Computed properties of YWN2 (Pnma)

The starting structure is a calculated one, made by putting other elements into a structure from the Materials Project or the Crystallography Open Database and relaxing it with the learned potential PET-OMat.

Structure relaxed by r2SCAN in our DFT code. Relaxed separately: PBEsol (our DFT code) and the machine-learned potential MACE-MPA-0.

Computing times, on virtual CPUs of a shared AMD EPYC server
Method | k-points | One run
r2SCAN (our DFT code) | 4×8×2 | 53 s on 1 CPU
r2SCAN (VASP) | 4×8×2 | not given
PBEsol (our DFT code) | 4×8×2 | 26 s on 1 CPU
r2SCAN+D3(BJ)-ATM (our DFT code) | 4×8×2 | 84 s on 2 CPUs
HISS (our DFT code) | 3×6×2 | 64 s on 2 CPUs
HSE06 (VASP) | 3×4×1 | not given
MACE-MPA-0 | n/a | under 1 s on 1 CPU
One run is the wall time to compute the 16-atom cell from scratch, at fixed geometry with those k-points, plus any analysis of its bands, orbitals and charges, which differs between methods. Semilocal runs correct the energies, forces and stresses of HISS (our DFT code) for a coarse k-mesh, and a single run's time leaves them out.

The crystal is orthorhombic (Pnma). Its primitive cell in POSCAR format:
YWN2
1.0
5.7136 0 0
0 3.1899 0
0 0 10.5024
N Y W
8 4 4
Direct
0.6651 0.25 0.2503
0.3349 0.75 0.7497
0.8349 0.75 0.7503
0.1651 0.25 0.2497
0.7615 0.25 0.9927
0.2385 0.75 0.0073
0.7385 0.75 0.4927
0.2615 0.25 0.5073
0.5786 0.25 0.6457
0.4214 0.75 0.3543
0.9214 0.75 0.1457
0.0786 0.25 0.8543
0.9357 0.25 0.4063
0.0643 0.75 0.5937
0.5643 0.75 0.9063
0.4357 0.25 0.0937

At 0 K, PBEsol finds no imaginary vibration at the zone centre.

Formation energy (eV/atom): r2SCAN gives −1.268, PBEsol gives −1.271, MACE-MPA-0 gives −1.129
Volume per atom (Å³): r2SCAN gives 11.96, PBEsol gives 11.70, MACE-MPA-0 gives 12.17
Bulk modulus (GPa): PBEsol gives 255, MACE-MPA-0 gives 223
Shear modulus (GPa): PBEsol gives 164, MACE-MPA-0 gives 113

It has no band gap in r2SCAN. It has none in HISS either. The hybrid HSE06 in our DFT code has no result, as its electronic state failed the program's own checks.